Relaxed structures from a DFT study of a vacancy on O's site in Al2O3 (R-3c)

They can include metastable forms, forms that only their symmetry keeps from distorting, and reference structures, such as a clean host or a free molecule. Many lattices were held, and may come from another functional.

A supercell with the defect (32 Al and 47 O atoms, charge +2), relaxed in r2SCAN:
79
Lattice="-4.7539 -8.2341 0 -9.5079 0 0 -4.7539 -2.7447 -8.6536" pbc="T T T"
Al -14.237 -8.207 -8.423
Al -9.517 -8.225 -8.409
Al -11.882 -4.111 -8.394
Al -7.167 -4.123 -8.448
O -13.361 -9.591 -7.568
O -11.154 -8.357 -7.558
O -15.902 -8.259 -7.636
O -13.526 -6.719 -7.564
O -8.778 -6.745 -7.576
O -10.966 -5.489 -7.567
O -6.192 -5.434 -7.568
O -8.794 -4.228 -7.574
O -6.478 -2.628 -7.603
O -8.565 -9.622 -7.517
O -13.502 -4.165 -7.502
O -11.184 -2.604 -7.519
Al -4.893 -2.728 -6.854
Al -11.875 -6.862 -6.732
Al -7.123 -6.777 -6.745
Al -9.5 -2.752 -6.735
Al -16.504 -9.404 -6.403
Al -11.912 -9.594 -6.257
Al -9.516 -5.501 -6.262
Al -14.229 -5.475 -6.234
O -10.147 -9.78 -5.424
O -15.013 -9.713 -5.416
O -12.612 -8.13 -5.399
O -7.833 -8.134 -5.427
O -10.422 -6.881 -5.402
O -15.176 -6.845 -5.415
O -12.586 -5.594 -5.391
O -7.857 -5.597 -5.419
O -10.261 -4.014 -5.403
O -5.396 -3.948 -5.394
O -8.054 -2.746 -5.409
Al -14.269 -8.223 -4.556
Al -9.475 -8.249 -4.584
Al -7.158 -4.131 -4.562
Al -11.75 -4.32 -4.416
Al -11.877 -6.947 -4.073
Al -7.121 -6.862 -4.086
Al -9.5 -2.738 -4.084
Al -4.893 -2.762 -3.964
O -10.946 -8.29 -3.25
O -6.212 -8.236 -3.251
O -8.771 -7.003 -3.253
O -6.401 -5.365 -3.259
O -8.608 -4.133 -3.251
O -3.811 -4.101 -3.302
O -11.184 -2.883 -3.3
O -3.997 -1.323 -3.313
O -13.531 -6.978 -3.241
O -11.15 -5.463 -3.181
O -6.478 -2.86 -3.214
O -8.795 -1.26 -3.244
Al -9.483 -5.517 -2.395
Al -4.763 -5.499 -2.409
Al -7.168 -1.367 -2.37
Al -2.375 -1.379 -2.424
Al -14.28 -8.234 -1.925
Al -9.517 -8.242 -1.925
Al -11.883 -4.116 -1.858
Al -7.151 -4.113 -1.903
O -7.872 -8.36 -1.108
O -12.624 -8.344 -1.075
O -10.228 -6.762 -1.076
O -5.484 -6.755 -1.067
O -12.823 -5.49 -1.082
O -8.053 -5.49 -1.082
O -10.227 -4.22 -1.089
O -5.482 -4.227 -1.097
O -7.873 -2.622 -1.056
O -3.117 -2.638 -1.09
O -10.436 -1.377 -1.088
O -5.682 -1.37 -1.076
Al -11.883 -6.864 -0.307
Al -7.151 -6.867 -0.261
Al -9.517 -2.739 -0.24
Al -4.772 -2.746 -0.239

A supercell with the defect (64 Al and 95 O atoms, charge +2), relaxed in r2SCAN:
159
Lattice="9.5079 -5.4894 -4.3268 0 10.9788 -4.3268 9.5079 5.4894 4.3268" pbc="T T T"
O 10.269 4.064 -7.506
O 10.455 6.84 -7.514
Al 9.374 5.502 -6.853
Al 12.023 7.054 -6.405
Al 7.103 6.873 -6.252
Al 9.529 2.751 -6.241
O 8.779 -1.485 -5.404
O 11.154 0.116 -5.409
O 8.597 1.388 -5.408
O 11.177 2.656 -5.391
O 13.509 4.223 -5.401
O 8.875 4.288 -5.396
O 6.226 5.489 -5.409
O 8.875 6.691 -5.421
O 4.027 6.751 -5.406
O 13.509 6.755 -5.416
O 6.412 8.338 -5.396
O 11.177 8.323 -5.426
O 3.831 9.619 -5.392
O 8.597 9.591 -5.409
Al 9.499 0.002 -4.57
Al 7.104 4.105 -4.565
Al 4.751 8.234 -4.566
Al 9.529 8.228 -4.576
Al 14.26 8.243 -4.557
Al 12.023 3.924 -4.412
Al 9.504 -2.733 -4.087
Al 11.882 1.311 -4.084
Al 7.135 1.371 -4.089
Al 4.746 5.489 -4.085
Al 14.282 5.497 -4.084
Al 2.382 9.612 -4.083
Al 7.14 9.598 -4.084
Al 11.895 9.609 -4.077
Al 16.612 9.59 -4.112
Al 9.374 5.477 -3.964
O 5.485 1.263 -3.252
O 7.87 2.872 -3.266
O 5.667 4.11 -3.253
O 10.455 4.139 -3.303
O 12.592 5.357 -3.3
O 10.269 6.915 -3.311
O 14.992 6.976 -3.251
O 8.067 8.205 -3.257
O 12.804 8.225 -3.251
O 10.241 9.47 -3.251
O 17.3 11.089 -3.269
O 7.87 -2.872 -3.224
O 5.485 -1.263 -3.238
O 10.24 -1.26 -3.245
O 8.055 0 -3.245
O 12.82 0 -3.245
O 10.24 1.26 -3.246
O 14.995 1.26 -3.237
O 12.625 2.786 -3.18
O 15.174 4.116 -3.243
O 3.1 5.379 -3.248
O 7.792 5.379 -3.221
O 0.733 6.998 -3.239
O 5.472 6.973 -3.24
O 3.296 8.243 -3.239
O 17.575 8.263 -3.233
O 5.484 9.492 -3.239
O 14.98 9.495 -3.25
O 3.085 11.111 -3.19
O 7.859 11.084 -3.244
O 12.608 11.089 -3.242
O 10.427 12.349 -3.245
O 15.175 12.359 -3.237
Al 7.135 -1.371 -2.401
Al 11.882 -1.311 -2.406
Al 4.748 2.743 -2.423
Al 9.504 2.733 -2.403
Al 14.293 2.729 -2.372
Al 2.387 6.859 -2.413
Al 7.104 6.879 -2.378
Al 11.89 6.856 -2.407
Al 16.648 6.87 -2.406
Al 4.774 10.971 -2.406
Al 9.51 10.975 -2.406
Al 14.254 10.979 -2.405
Al 4.763 -0.006 -1.927
Al 9.499 -0.002 -1.92
Al 14.27 -0.001 -1.921
Al 2.379 4.121 -1.933
Al 7.114 4.114 -1.91
Al 16.643 4.127 -1.921
Al 4.752 8.225 -1.933
Al 9.499 8.244 -1.915
Al 14.259 8.234 -1.924
Al 7.133 12.351 -1.927
Al 11.88 12.355 -1.914
Al 11.89 4.115 -1.849
O 13.337 -1.376 -1.089
O 1.644 -0.11 -1.074
O 6.41 -0.119 -1.081
O 11.154 -0.116 -1.081
O 15.91 -0.115 -1.091
O 4.032 1.478 -1.087
O 8.779 1.485 -1.086
O 13.542 1.478 -1.063
O 18.295 1.477 -1.059
O 1.449 2.745 -1.079
O 6.215 2.736 -1.089
O 10.957 2.745 -1.084
O 15.722 2.754 -1.074
O 4.034 4.011 -1.1
O 8.787 4.012 -1.105
O 13.539 4.011 -1.076
O 6.402 5.605 -1.073
O 11.152 5.599 -1.09
O 15.917 5.609 -1.082
O 13.339 6.849 -1.099
O 3.829 6.865 -1.074
O 8.591 6.859 -1.094
O 6.398 8.128 -1.08
O 11.151 8.112 -1.098
O 15.92 8.13 -1.095
O 8.774 9.719 -1.086
O 13.534 9.717 -1.084
O 6.194 10.979 -1.082
O 10.958 10.979 -1.082
O 8.774 12.239 -1.077
O 6.398 13.83 -1.083
O 11.151 13.845 -1.065
O 8.591 15.098 -1.07
Al 2.382 1.375 -0.314
Al 16.622 1.376 -0.254
Al 7.135 1.362 -0.242
Al 11.887 1.368 -0.23
Al 4.762 5.49 -0.242
Al 9.502 5.491 -0.235
Al 14.271 5.495 -0.236
Al 7.133 9.607 -0.236
Al 11.88 9.603 -0.249
Al 9.499 13.714 -0.248
Al 9.505 2.742 0.245
Al 4.785 2.76 0.208
Al 11.883 6.86 0.239
Al 9.51 10.983 0.242
Al 14.256 2.746 0.26
Al 7.13 6.862 0.251
O 3.117 2.704 1.017
O 5.666 1.374 1.079
O 7.857 2.633 1.079
O 12.606 2.637 1.089
O 5.488 4.229 1.074
O 10.235 4.228 1.08
O 8.055 5.489 1.082
O 12.805 5.489 1.082
O 10.235 6.75 1.083
O 7.857 8.346 1.085
O 12.606 8.342 1.074
O 10.427 9.609 1.081
O 7.859 10.873 1.081
Al 7.13 4.117 1.912
Al 11.883 4.119 1.924
Al 9.505 8.237 1.918
Al 9.502 5.488 2.398

A supercell with the defect (32 Al and 47 O atoms, charge +2), relaxed in HSE06:
79
Lattice="-4.7509 -8.2288 0 -9.5018 0 0 -4.7509 -2.7429 -8.6486" pbc="T T T"
Al -14.224 -8.2 -8.417
Al -9.507 -8.22 -8.402
Al -11.872 -4.107 -8.386
Al -7.161 -4.12 -8.442
O -13.349 -9.584 -7.563
O -11.143 -8.352 -7.552
O -15.889 -8.25 -7.633
O -13.514 -6.713 -7.559
O -8.769 -6.739 -7.572
O -10.956 -5.484 -7.562
O -6.184 -5.428 -7.564
O -8.786 -4.225 -7.569
O -6.472 -2.625 -7.599
O -8.555 -9.616 -7.511
O -13.49 -4.16 -7.496
O -11.174 -2.6 -7.513
Al -4.888 -2.724 -6.853
Al -11.864 -6.857 -6.728
Al -7.115 -6.769 -6.741
Al -9.491 -2.749 -6.732
Al -16.487 -9.393 -6.402
Al -11.901 -9.587 -6.251
Al -9.507 -5.497 -6.256
Al -14.216 -5.47 -6.228
O -10.136 -9.774 -5.421
O -15.001 -9.706 -5.413
O -12.601 -8.125 -5.395
O -7.824 -8.128 -5.424
O -10.412 -6.876 -5.398
O -15.163 -6.839 -5.412
O -12.574 -5.59 -5.386
O -7.849 -5.593 -5.416
O -10.252 -4.012 -5.399
O -5.389 -3.944 -5.39
O -8.046 -2.743 -5.405
Al -14.258 -8.218 -4.555
Al -9.465 -8.244 -4.582
Al -7.15 -4.128 -4.56
Al -11.736 -4.321 -4.41
Al -11.867 -6.945 -4.07
Al -7.113 -6.857 -4.083
Al -9.491 -2.737 -4.08
Al -4.888 -2.761 -3.958
O -8.762 -6.999 -3.252
O -6.393 -5.361 -3.258
O -3.804 -4.098 -3.301
O -11.173 -2.882 -3.299
O -3.991 -1.323 -3.312
O -10.935 -8.286 -3.247
O -6.205 -8.23 -3.249
O -13.519 -6.973 -3.239
O -11.139 -5.462 -3.177
O -8.599 -4.13 -3.248
O -6.472 -2.858 -3.211
O -8.787 -1.259 -3.241
Al -9.473 -5.514 -2.394
Al -4.756 -5.495 -2.408
Al -7.161 -1.366 -2.368
Al -2.37 -1.379 -2.424
Al -14.269 -8.228 -1.923
Al -9.507 -8.237 -1.922
Al -11.872 -4.113 -1.853
Al -7.143 -4.109 -1.901
O -7.863 -8.354 -1.108
O -12.613 -8.339 -1.074
O -10.218 -6.758 -1.075
O -5.477 -6.75 -1.066
O -12.812 -5.486 -1.081
O -8.045 -5.486 -1.081
O -10.217 -4.216 -1.088
O -5.475 -4.224 -1.097
O -7.865 -2.62 -1.054
O -3.112 -2.636 -1.089
O -10.426 -1.376 -1.087
O -5.676 -1.368 -1.075
Al -11.872 -6.86 -0.309
Al -7.143 -6.862 -0.262
Al -9.508 -2.736 -0.24
Al -4.766 -2.744 -0.239

A supercell with the defect (32 Al and 47 O atoms, charge +2), relaxed in PBEsol:
79
Lattice="-4.7727 -8.2666 0 -9.5455 0 0 -4.7727 -2.7555 -8.6721" pbc="T T T"
Al -7.192 -4.14 -8.462
Al -9.551 -8.257 -8.423
Al -14.291 -8.24 -8.438
Al -11.925 -4.127 -8.409
O -15.965 -8.292 -7.654
O -13.408 -9.629 -7.584
O -11.195 -8.392 -7.573
O -8.81 -6.769 -7.592
O -13.578 -6.744 -7.58
O -11.004 -5.51 -7.583
O -6.21 -5.455 -7.583
O -8.826 -4.247 -7.59
O -6.503 -2.637 -7.618
O -8.593 -9.661 -7.534
O -13.552 -4.184 -7.517
O -11.226 -2.614 -7.534
Al -4.907 -2.739 -6.871
Al -7.148 -6.805 -6.762
Al -9.533 -2.762 -6.752
Al -11.919 -6.89 -6.749
Al -16.568 -9.444 -6.41
Al -11.954 -9.632 -6.265
Al -9.55 -5.522 -6.272
Al -14.284 -5.498 -6.244
O -15.067 -9.753 -5.426
O -10.182 -9.82 -5.434
O -12.658 -8.16 -5.411
O -7.861 -8.163 -5.437
O -15.236 -6.873 -5.427
O -10.463 -6.906 -5.413
O -12.633 -5.619 -5.402
O -7.884 -5.621 -5.43
O -10.296 -4.028 -5.415
O -5.414 -3.962 -5.406
O -8.084 -2.756 -5.42
Al -14.323 -8.256 -4.569
Al -9.511 -8.28 -4.596
Al -7.181 -4.146 -4.575
Al -11.796 -4.333 -4.431
Al -11.922 -6.972 -4.078
Al -7.146 -6.888 -4.091
Al -9.533 -2.749 -4.089
Al -4.907 -2.771 -3.968
O -10.984 -8.322 -3.257
O -6.232 -8.267 -3.257
O -8.804 -7.031 -3.26
O -6.424 -5.383 -3.266
O -8.636 -4.148 -3.257
O -3.821 -4.116 -3.308
O -11.226 -2.893 -3.307
O -8.828 -1.261 -3.25
O -4.01 -1.323 -3.319
O -13.582 -7.005 -3.248
O -11.194 -5.482 -3.185
O -6.503 -2.871 -3.222
Al -9.518 -5.538 -2.403
Al -4.778 -5.52 -2.417
Al -7.192 -1.371 -2.378
Al -2.38 -1.384 -2.431
Al -14.333 -8.266 -1.926
Al -9.55 -8.274 -1.926
Al -11.927 -4.132 -1.859
Al -7.176 -4.128 -1.904
O -12.67 -8.379 -1.076
O -7.897 -8.394 -1.11
O -10.263 -6.787 -1.077
O -5.501 -6.78 -1.068
O -12.873 -5.511 -1.084
O -8.083 -5.511 -1.084
O -10.262 -4.237 -1.092
O -5.499 -4.245 -1.1
O -7.899 -2.631 -1.058
O -3.125 -2.646 -1.092
O -10.475 -1.382 -1.089
O -5.703 -1.374 -1.078
Al -11.927 -6.891 -0.309
Al -7.176 -6.894 -0.264
Al -4.787 -2.757 -0.243
Al -9.55 -2.749 -0.243
